CaIrAl5Ga (P4mm)

This crystal was built from CaPtGa6 (P4/mmm) by replacing Pt by Ir, then replacing 83.3% of the Ga by Al in an ordered pattern.

How was it computed?
r2SCAN: meta-GGA DFT (VASP), gave the structure
PBEsol: plane-wave DFT (GPAW), relaxed for itself
SevenNet-0: machine-learned potential, relaxed for itself

Computing times, on virtual CPUs of a shared AMD EPYC server
Method | k-points | One run
r2SCAN (VASP) | 10×10×5 | not given
r2SCAN (GPAW) | 10×10×5 | 2.7 min on 6 CPUs
PBEsol (GPAW) | 10×10×5 | 2.3 min on 2 CPUs
SCAN+rVV10 (VASP) | 10×10×5 | not given
SevenNet-0 | n/a | under 1 s on 1 CPU
One run is the wall time to compute the 8-atom cell from scratch, at fixed geometry with those k-points, plus any analysis of its bands, orbitals and charges, which differs between methods.

The density of states is a broadened average over interpolated bands, and can be 20% or more from the value at the Fermi level itself.

Where are the atoms?
The crystal is tetragonal (P4mm). Its primitive cell in POSCAR format:
CaIrAl5Ga
1.0
-4.2037 0 0
0 -4.2037 0
0 0 8.5262
Ca Ga Al Ir
1 1 5 1
Direct
0 0 0.0078
0.5 0.5 0.1469
0.5 0.5 0.8582
0 0.5 0.3346
0 0.5 0.6609
0.5 0 0.3346
0.5 0 0.6609
0 0 0.4961

What is known of its stability?
At 0 K, SevenNet-0 finds no imaginary vibration in a supercell of 32 atoms.

What does the calculation predict?
Property | Method and value
Formation energy (eV/atom) | r2SCAN gives −0.553, PBEsol gives −0.455, SevenNet-0 gives −0.502
Volume per atom (Å³) | r2SCAN gives 18.83, PBEsol gives 18.84, SevenNet-0 gives 19.32
Bulk modulus (GPa) | SevenNet-0 gives 82
Density of states within 0.4 eV of E_F (states/eV per atom) | r2SCAN gives 0.33, PBEsol gives 0.35

It has no band gap in r2SCAN.